Crystal record: SrRh2Se6 (P-31m)

SrRh2Se6 was derived from SrRh2O6 (P-31m) by replacing O by Se.

We optimised the atoms and lattice with plane-wave PBEsol in our DFT code, keeping the symmetry. For comparison we relaxed it with the hybrid HSE06 (our DFT code) and the machine-learned potential MACE-MPA-0.

Computing times, on virtual CPUs of a shared AMD EPYC server
Method | k-points | One run
PBEsol (our DFT code) | 6×6×6 | 42 s on 1 CPU
r2SCAN (our DFT code) | 6×6×6 | 36 s on 1 CPU
r2SCAN-L (VASP) | 6×6×6 | not given
HISS (our DFT code) | 6×6×6 | 50 s on 8 CPUs
HSE06 (our DFT code) | 6×6×6 | 47 s on 8 CPUs
MACE-MPA-0 | n/a | under 1 s on 1 CPU
One run is the wall time to compute the 9-atom cell from scratch, at fixed geometry with those k-points, plus any analysis of its bands, orbitals and charges, which differs between methods.

The cell's proportions changed by 37% as it relaxed. A machine-learned potential finds that this structure, once disturbed, distorts and gains at least 34 meV per atom. HSE06 tends to make a metal's bands too wide and its moments too large, so a GGA is often nearer to measurement. The density of states is a broadened average over interpolated bands, and can be 20% or more from the value at the Fermi level itself.

The crystal is trigonal (P-31m). Its primitive cell in fractional coordinates:
a, b, c = 6.905, 6.905, 4.976 Å; α, β, γ = 90°, 90°, 120°
Se 0.4029 0 0.2311
Se 0.5971 0 0.7689
Se 0 0.4029 0.2311
Se 0 0.5971 0.7689
Se 0.5971 0.5971 0.2311
Se 0.4029 0.4029 0.7689
Sr 0 0 0
Rh 0.3333 0.6667 0.5
Rh 0.6667 0.3333 0.5

At 0 K, PBEsol finds it unstable, with imaginary vibration at the zone centre (down to 50i cm⁻¹).

Formation energy (eV/atom): PBEsol gives −0.568, HSE06 gives −0.646, MACE-MPA-0 gives −0.585
Volume per atom (Å³): PBEsol gives 22.83, HSE06 gives 23.20, MACE-MPA-0 gives 24.13
Bulk modulus (GPa): PBEsol gives 77, MACE-MPA-0 gives 56
Density of states at E_F (states/eV per atom): PBEsol gives 0.40, HSE06 gives 0.30
Shear modulus (GPa): PBEsol gives 23, MACE-MPA-0 gives 18

It has no band gap in PBEsol, and the states at the Fermi level are mainly Se p and Rh d. It has none in HISS or HSE06 either.